Relaxed structures: W3MoS7Te

Biaxial strain was applied to a sheet of W3MoS7Te in its plane. Positive strain is tensile. Only the atoms relaxed in the strained cells.

A sheet of W3MoS7Te, relaxed in r2SCAN (VASP):
12
Lattice="11.1317 0 0 0 3.2307 0 0 0 16.5834" pbc="T T F"
S 7.413 0 6.493
S 4.626 1.615 6.533
S 10.228 1.615 6.558
S 1.855 0 6.666
Mo 8.326 1.615 8.047
W 5.587 0 8.058
W 11.081 0 8.144
W 2.834 1.615 8.155
S 7.419 0 9.592
S 4.729 1.615 9.631
S 10.115 1.615 9.649
Te 1.851 0 10.103

A sheet of W3MoS7Te, relaxed in PBE (VASP):
12
Lattice="11.1378 0 0 0 3.2341 0 0 0 16.5834" pbc="T T F"
S 7.42 0 6.485
S 4.629 1.617 6.521
S 10.232 1.617 6.547
S 1.855 0 6.65
Mo 8.332 1.617 8.048
W 5.589 0 8.059
W 11.088 0 8.143
W 2.834 1.617 8.151
S 7.426 0 9.604
S 4.729 1.617 9.644
S 10.122 1.617 9.66
Te 1.851 0 10.119

A sheet of W3MoS7Te, -2.4% biaxial strain in its plane, relaxed in r2SCAN (VASP):
12
Lattice="10.8646 0 0 0 3.1533 0 0 0 16.5834" pbc="T T F"
S 7.239 0 6.465
S 4.505 1.577 6.508
S 9.99 1.577 6.536
S 1.811 0 6.631
Mo 8.13 1.577 8.044
W 5.449 0 8.054
W 10.828 0 8.148
W 2.752 1.577 8.155
S 7.244 0 9.614
S 4.612 1.577 9.655
S 9.872 1.577 9.674
Te 1.806 0 10.146

A sheet of W3MoS7Te, -2.4% biaxial strain in its plane, relaxed in PBE (VASP):
12
Lattice="10.8708 0 0 0 3.1565 0 0 0 16.5834" pbc="T T F"
S 7.245 0 6.456
S 4.508 1.578 6.495
S 9.994 1.578 6.524
S 1.812 0 6.613
Mo 8.135 1.578 8.045
W 5.452 0 8.055
W 10.835 0 8.146
W 2.753 1.578 8.151
S 7.251 0 9.625
S 4.612 1.578 9.669
S 9.878 1.578 9.686
Te 1.807 0 10.163

A sheet of W3MoS7Te, -1.2% biaxial strain in its plane, relaxed in r2SCAN (VASP):
12
Lattice="10.9982 0 0 0 3.1921 0 0 0 16.5834" pbc="T T F"
S 7.326 0 6.479
S 4.565 1.596 6.521
S 10.11 1.596 6.547
S 1.833 0 6.649
Mo 8.228 1.596 8.046
W 5.518 0 8.056
W 10.955 0 8.146
W 2.793 1.596 8.155
S 7.332 0 9.603
S 4.67 1.596 9.643
S 9.994 1.596 9.661
Te 1.828 0 10.124

A sheet of W3MoS7Te, -1.2% biaxial strain in its plane, relaxed in PBE (VASP):
12
Lattice="11.0044 0 0 0 3.1953 0 0 0 16.5834" pbc="T T F"
S 7.332 0 6.47
S 4.569 1.598 6.509
S 10.113 1.598 6.536
S 1.834 0 6.632
Mo 8.234 1.598 8.047
W 5.52 0 8.057
W 10.962 0 8.145
W 2.793 1.598 8.151
S 7.339 0 9.614
S 4.671 1.598 9.656
S 10 1.598 9.673
Te 1.829 0 10.141

A sheet of W3MoS7Te, +1.2% biaxial strain in its plane, relaxed in r2SCAN (VASP):
12
Lattice="11.2653 0 0 0 3.2696 0 0 0 16.5834" pbc="T T F"
S 7.501 0 6.506
S 4.688 1.635 6.545
S 10.347 1.635 6.569
S 1.876 0 6.683
Mo 8.425 1.635 8.049
W 5.656 0 8.06
W 11.207 0 8.143
W 2.875 1.635 8.154
S 7.507 0 9.583
S 4.787 1.635 9.62
S 10.237 1.635 9.637
Te 1.873 0 10.082

A sheet of W3MoS7Te, +1.2% biaxial strain in its plane, relaxed in PBE (VASP):
12
Lattice="11.2717 0 0 0 3.273 0 0 0 16.5834" pbc="T T F"
S 7.508 0 6.499
S 4.691 1.636 6.534
S 10.351 1.636 6.558
S 1.877 0 6.667
W 5.659 0 8.061
W 11.214 0 8.141
W 2.875 1.636 8.15
Mo 8.43 1.636 8.05
S 7.514 0 9.594
S 4.787 1.636 9.632
S 10.244 1.636 9.648
Te 1.873 0 10.098

A sheet of W3MoS7Te, +2.4% biaxial strain in its plane, relaxed in r2SCAN (VASP):
12
Lattice="11.3989 0 0 0 3.3084 0 0 0 16.5834" pbc="T T F"
S 7.588 0 6.519
S 4.75 1.654 6.556
S 10.465 1.654 6.579
S 1.898 0 6.698
W 5.726 0 8.061
W 11.333 0 8.141
Mo 8.522 1.654 8.051
W 2.916 1.654 8.152
S 7.594 0 9.574
S 4.845 1.654 9.609
S 10.358 1.654 9.626
Te 1.896 0 10.062

A sheet of W3MoS7Te, +2.4% biaxial strain in its plane, relaxed in PBE (VASP):
12
Lattice="11.4054 0 0 0 3.3118 0 0 0 16.5834" pbc="T T F"
S 7.595 0 6.512
S 4.753 1.656 6.546
S 10.469 1.656 6.568
S 1.899 0 6.683
W 5.728 0 8.062
W 11.339 0 8.139
W 2.916 1.656 8.148
Mo 8.529 1.656 8.052
S 7.601 0 9.585
S 4.845 1.656 9.621
S 10.366 1.656 9.636
Te 1.895 0 10.077
